Relaxed structures: IrTe5

Films of IrTe5 with (010) faces were cut to different thicknesses. Each has the bulk's composition, and bare surfaces. The in-plane lattice was held at the bulk's, and all atoms relaxed.

IrTe5 (C2/m), relaxed in PBEsol:
{"group": "C2/m", "cell": {"a": 12.52, "b": 4.063, "c": 7.661, "beta": 121.51}, "sites": [["Ir", "2a", 0, 0, 0], ["Te", "2d", 0, 0.5, 0.5], ["Te", "4i", 0.1256, 0.5, 0.2518], ["Te", "4i", 0.153, 0, 0.8585]]}

The (010) surface of IrTe5 (C2/m), 4.1 Å film, relaxed in r2SCAN:
12
Lattice="11.0445 -0.0545 0 -0.8601 7.6855 0 0 0 15.0311" pbc="T T F"
Te -0.43 3.843 6.161
Te 9.011 1.264 6.535
Te 1.173 6.367 6.535
Te 3.903 1.675 7.144
Te 6.281 5.956 7.144
Ir 0 0 7.335
Ir 5.092 3.815 7.696
Te 1.189 2.141 7.887
Te 8.996 5.49 7.887
Te 7.125 2.497 8.496
Te 3.059 5.134 8.496
Te 5.522 -0.027 8.87

The (010) surface of IrTe5 (C2/m), 4.1 Å film, relaxed in PBEsol:
12
Lattice="10.7328 0 0 -0.7982 7.6191 0 0 0 15.0311" pbc="T T F"
Te -0.399 3.81 6.058
Te 8.704 1.297 6.501
Te 1.23 6.322 6.501
Te 3.828 1.655 7.186
Te 6.107 5.964 7.186
Ir 0 0 7.285
Ir 4.967 3.81 7.746
Te 1.139 2.154 7.845
Te 8.795 5.465 7.845
Te 6.996 2.513 8.531
Te 2.939 5.106 8.531
Te 5.366 0 8.973

The (010) surface of IrTe5 (C2/m), 6.1 Å film, relaxed in r2SCAN:
18
Lattice="11.0445 -0.0545 0 -0.8601 7.6855 0 0 0 17.0623" pbc="T T F"
Te -0.43 3.843 6.479
Te 3.824 1.732 6.566
Te 6.36 5.899 6.566
Te 9.427 1.054 6.708
Te 0.758 6.577 6.708
Ir 5.092 3.815 7.252
Ir 0 0 8.531
Te 5.522 -0.027 8.531
Te 1.394 2.289 8.531
Te 7.062 2.548 8.531
Te 3.123 5.083 8.531
Te 8.79 5.342 8.531
Ir 5.092 3.815 9.81
Te 9.427 1.054 10.354
Te 0.758 6.577 10.354
Te 3.824 1.732 10.496
Te 6.36 5.899 10.496
Te -0.43 3.843 10.584

The (010) surface of IrTe5 (C2/m), 6.1 Å film, relaxed in PBEsol:
18
Lattice="10.7328 0 0 -0.7982 7.6191 0 0 0 17.0623" pbc="T T F"
Te -0.399 3.81 6.481
Te 3.714 1.717 6.567
Te 6.22 5.902 6.567
Te 9.127 1.078 6.714
Te 0.808 6.542 6.714
Ir 4.967 3.81 7.245
Ir 0 0 8.531
Te 5.366 0 8.531
Te 1.367 2.284 8.531
Te 6.919 2.554 8.531
Te 3.015 5.065 8.531
Te 8.567 5.335 8.531
Ir 4.967 3.81 9.817
Te 9.127 1.078 10.348
Te 0.808 6.542 10.348
Te 3.714 1.717 10.496
Te 6.22 5.902 10.496
Te -0.399 3.81 10.581

The (010) surface of IrTe5 (C2/m), 8.1 Å film, relaxed in r2SCAN:
24
Lattice="11.0445 -0.0545 0 -0.8601 7.6855 0 0 0 19.0934" pbc="T T F"
Te 3.636 1.789 6.35
Te -0.43 3.843 6.281
Te 6.548 5.842 6.35
Te 9.444 1.166 6.805
Ir 5.092 3.815 6.803
Te 0.741 6.465 6.805
Te 1.489 2.236 8.449
Te 8.695 5.395 8.449
Ir 0 0 8.498
Te 6.553 2.791 8.569
Te 3.631 4.84 8.569
Te 5.522 -0.027 8.674
Te -0.43 3.843 10.419
Te 9.584 0.97 10.524
Te 0.601 6.661 10.524
Te 3.603 1.579 10.644
Ir 5.092 3.815 10.595
Te 6.581 6.052 10.644
Ir 0 0 12.291
Te 6.693 2.595 12.288
Te 3.491 5.036 12.288
Te 1.456 2.026 12.744
Te 8.728 5.605 12.744
Te 5.522 -0.027 12.813

The (010) surface of IrTe5 (C2/m), 8.1 Å film, relaxed in PBEsol:
24
Lattice="10.7328 0 0 -0.7982 7.6191 0 0 0 19.0934" pbc="T T F"
Te 3.741 1.622 6.44
Te -0.399 3.81 6.38
Te 6.194 5.997 6.44
Ir 4.967 3.81 6.796
Te 9.11 1.183 6.866
Te 0.824 6.436 6.866
Ir 0 0 8.535
Te 1.436 2.235 8.486
Te 8.499 5.384 8.486
Te 6.457 2.826 8.553
Te 3.478 4.794 8.553
Te 5.366 0 8.659
Te -0.399 3.81 10.434
Te 9.243 0.984 10.541
Te 0.691 6.635 10.541
Te 3.532 1.574 10.608
Ir 4.967 3.81 10.559
Te 6.403 6.045 10.608
Te 6.59 2.626 12.228
Te 3.345 4.993 12.228
Ir 0 0 12.297
Te 5.366 0 12.713
Te 1.226 2.188 12.654
Te 8.708 5.431 12.654

The (010) surface of IrTe5 (C2/m), 10.2 Å film, relaxed in r2SCAN:
30
Lattice="11.0445 -0.0545 0 -0.8601 7.6855 0 0 0 21.1246" pbc="T T F"
Te -0.43 3.843 6.365
Te 3.829 1.794 6.673
Te 6.355 5.837 6.673
Te 9.343 1.152 6.837
Te 0.841 6.479 6.837
Ir 5.092 3.815 7.53
Te 1.469 2.211 8.387
Te 8.716 5.42 8.387
Ir 0 0 8.519
Te 5.522 -0.027 8.63
Te 6.969 2.594 8.656
Te 3.216 5.037 8.656
Te 9.634 0.947 10.562
Te 3.631 1.6 10.562
Te -0.43 3.843 10.562
Ir 5.092 3.815 10.562
Te 6.553 6.031 10.562
Te 0.551 6.684 10.562
Te 5.522 -0.027 12.495
Te 6.969 2.594 12.469
Te 3.216 5.037 12.469
Ir 0 0 12.606
Te 1.469 2.211 12.737
Te 8.716 5.42 12.737
Ir 5.092 3.815 13.595
Te 9.343 1.152 14.287
Te 0.841 6.479 14.287
Te 3.829 1.794 14.452
Te 6.355 5.837 14.452
Te -0.43 3.843 14.76

The (010) surface of IrTe5 (C2/m), 10.2 Å film, relaxed in PBEsol:
30
Lattice="10.7328 0 0 -0.7982 7.6191 0 0 0 21.1246" pbc="T T F"
Te -0.399 3.81 6.409
Te 3.762 1.774 6.708
Te 6.173 5.846 6.708
Te 9.02 1.16 6.856
Te 0.914 6.459 6.856
Ir 4.967 3.81 7.606
Te 1.402 2.229 8.399
Te 8.533 5.39 8.399
Ir 0 0 8.535
Te 5.366 0 8.655
Te 6.867 2.597 8.712
Te 3.068 5.022 8.712
Te 9.311 0.96 10.562
Te 3.523 1.611 10.562
Te -0.399 3.81 10.562
Ir 4.967 3.81 10.562
Te 6.412 6.009 10.562
Te 0.624 6.659 10.562
Te 6.867 2.597 12.413
Te 3.068 5.022 12.413
Te 5.366 0 12.47
Ir 0 0 12.589
Te 1.402 2.229 12.726
Te 8.533 5.39 12.726
Ir 4.967 3.81 13.519
Te 9.02 1.16 14.268
Te 0.914 6.459 14.268
Te 3.762 1.774 14.417
Te 6.173 5.846 14.417
Te -0.399 3.81 14.716
